Relaxed structures: Hg2SSe

In Hg2SSe, every Hg atom was replaced by Mg, Zn, Cd or Pb. Each began in the structure of Hg2SSe, and the atoms and the lattice relaxed within its symmetry.

Mg2SSe (R-3m), relaxed in PBE (VASP):
{"group": "R-3m", "cell": {"a": 3.793, "c": 18.592}, "sites": [["Mg", "6c", 0, 0, 0.2533], ["S", "3a", 0, 0, 0], ["Se", "3b", 0, 0, 0.5]]}

Pb2SSe (R-3m), held on the lattice of Hg2SSe, relaxed in PBE (VASP):
{"group": "R-3m", "cell": {"a": 4.019, "c": 19.785}, "sites": [["Pb", "6c", 0, 0, 0.2535], ["S", "3a", 0, 0, 0], ["Se", "3b", 0, 0, 0.5]]}
